Relaxed structures: MoCl3

In MoCl3, every Mo atom was replaced by Cr or W. Each began in the structure of MoCl3, and the atoms and the lattice relaxed within its symmetry.

MoCl3 (R-3c), spin-polarized, relaxed in r2SCAN (our DFT code):
{"group": "R-3c", "cell": {"a": 6.119, "c": 16.705}, "sites": [["Cl", "18e", 0, 0.3397, 0.25], ["Mo", "6b", 0, 0, 0]]}

MoCl3 (R-3c), spin-polarized, relaxed in PBEsol (our DFT code):
{"group": "R-3c", "cell": {"a": 6.019, "c": 16.299}, "sites": [["Cl", "18e", 0, 0.3394, 0.75], ["Mo", "6b", 0, 0, 0]]}

MoCl3 (R-3c), spin-polarized, relaxed in LDA (VASP):
{"group": "R-3c", "cell": {"a": 5.895, "c": 15.947}, "sites": [["Cl", "18e", 0, 0.3326, 0.75], ["Mo", "6b", 0, 0, 0]]}

MoCl3 (R-3c), spin-polarized, relaxed in r2SCANh (our DFT code):
{"group": "R-3c", "cell": {"a": 6.117, "c": 16.718}, "sites": [["Cl", "18e", 0, 0.3396, 0.25], ["Mo", "6b", 0, 0, 0]]}

CrCl3 (R-3c), spin-polarized, relaxed in r2SCAN (our DFT code):
{"group": "R-3c", "cell": {"a": 5.949, "c": 16.105}, "sites": [["Cl", "18e", 0, 0.3468, 0.25], ["Cr", "6b", 0, 0, 0]]}

CrCl3 (R-3c), spin-polarized, relaxed in PBEsol (our DFT code):
{"group": "R-3c", "cell": {"a": 5.854, "c": 15.786}, "sites": [["Cl", "18e", 0, 0.3446, 0.25], ["Cr", "6b", 0, 0, 0]]}

CrCl3 (R-3c), spin-polarized, relaxed in LDA (VASP):
{"group": "R-3c", "cell": {"a": 5.734, "c": 15.552}, "sites": [["Cl", "18e", 0, 0.3385, 0.25], ["Cr", "6b", 0, 0, 0]]}

CrCl3 (R-3c), spin-polarized, relaxed in r2SCANh (our DFT code):
{"group": "R-3c", "cell": {"a": 5.947, "c": 16.108}, "sites": [["Cl", "18e", 0, 0.347, 0.75], ["Cr", "6b", 0, 0, 0]]}

CrCl3 (R-3c), spin-polarized, relaxed in HSE06 (our DFT code):
{"group": "R-3c", "cell": {"a": 5.992, "c": 16.095}, "sites": [["Cl", "18e", 0, 0.3515, 0.75], ["Cr", "6b", 0, 0, 0]]}

WCl3 (R-3c), relaxed in r2SCAN (our DFT code) (doubtful: a missing or small moment may come from starting with too little spin, or none):
{"group": "R-3c", "cell": {"a": 6.018, "c": 16.138}, "sites": [["Cl", "18e", 0, 0.3434, 0.75], ["W", "6b", 0, 0, 0]]}

WCl3 (R-3c), relaxed in PBEsol (our DFT code) (doubtful: a missing or small moment may come from starting with too little spin, or none):
{"group": "R-3c", "cell": {"a": 5.961, "c": 15.912}, "sites": [["Cl", "18e", 0, 0.3406, 0.25], ["W", "6b", 0, 0, 0]]}

WCl3 (R-3c), relaxed in LDA (VASP) (doubtful: a missing or small moment may come from starting with too little spin, or none):
{"group": "R-3c", "cell": {"a": 5.877, "c": 15.716}, "sites": [["Cl", "18e", 0, 0.3327, 0.25], ["W", "6b", 0, 0, 0]]}

WCl3 (R-3c), relaxed in HSE06 (our DFT code) (doubtful: a missing or small moment may come from starting with too little spin, or none):
{"group": "R-3c", "cell": {"a": 6.043, "c": 16.05}, "sites": [["Cl", "18e", 0, 0.3477, 0.25], ["W", "6b", 0, 0, 0]]}

CrCl3 (R-3c), held on the lattice of MoCl3, spin-polarized, relaxed in r2SCAN (our DFT code):
{"group": "R-3c", "cell": {"a": 6.118, "c": 16.707}, "sites": [["Cl", "18e", 0, 0.363, 0.75], ["Cr", "6b", 0, 0, 0]]}

CrCl3 (R-3c), held on the lattice of MoCl3, spin-polarized, relaxed in PBEsol (our DFT code):
{"group": "R-3c", "cell": {"a": 6.019, "c": 16.298}, "sites": [["Cl", "18e", 0, 0.3605, 0.75], ["Cr", "6b", 0, 0, 0]]}

CrCl3 (R-3c), held on the lattice of MoCl3, spin-polarized, relaxed in LDA (VASP):
{"group": "R-3c", "cell": {"a": 5.896, "c": 15.947}, "sites": [["Cl", "18e", 0, 0.3527, 0.25], ["Cr", "6b", 0, 0, 0]]}

CrCl3 (R-3c), held on the lattice of MoCl3, spin-polarized, relaxed in HSE06 (our DFT code):
{"group": "R-3c", "cell": {"a": 6.163, "c": 16.69}, "sites": [["Cl", "18e", 0, 0.3689, 0.25], ["Cr", "6b", 0, 0, 0]]}
